Relaxed structures: TiGe2O6

Films of TiGe2O6 with (001) faces were cut to different thicknesses. Each has the bulk's composition, and bare surfaces. Indices refer to the conventional cell of the ordered crystal (C2). The in-plane lattice was held at the bulk's, and all atoms relaxed.

The (001) surface of TiGe2O6 (C2), 5.9 Å film, relaxed in PBE (VASP):
9
Lattice="5.1068 0 0 -2.5534 4.8304 0 0 0 17.756" pbc="T T F"
O 0.633 2.045 6.553
Ge -0.808 2.206 7.331
O 3.183 0.901 7.66
O -1.478 3.651 8.111
Ti 2.046 0.205 8.878
O 1.076 1.589 9.645
O 0.63 4.338 10.096
Ge 1.745 3.033 10.425
O 3.187 3.195 11.203

The (001) surface of TiGe2O6 (C2), 17.6 Å film, relaxed in PBE (VASP):
27
Lattice="5.1068 0 0 -2.5534 4.8304 0 0 0 29.4852" pbc="T T F"
O -0.174 2.764 7.306
O 2.064 1.025 7.535
O 2.109 4.648 7.547
Ge 0.4 1.273 8.042
Ti 0.385 4.346 8.026
O 0.306 1.301 9.823
O 0.265 4.132 9.834
Ge 0.656 2.72 10.822
O 2.378 2.866 11.206
O -0.172 2.549 12.37
Ge 3.201 2.644 12.753
O 2.643 1.182 13.542
O -2.072 3.996 13.87
Ti 1.555 0.358 14.743
O 0.482 1.55 15.615
O 0.09 4.364 15.943
Ge 0.648 2.902 16.732
O 2.381 2.998 17.115
O -0.175 2.681 18.28
Ge 3.209 2.826 18.663
O 2.819 1.414 19.651
O 2.86 4.246 19.662
Ge -2.153 4.273 21.444
Ti 2.938 1.2 21.459
O -0.444 0.899 21.938
O -0.489 4.522 21.95
O 2.379 2.783 22.179
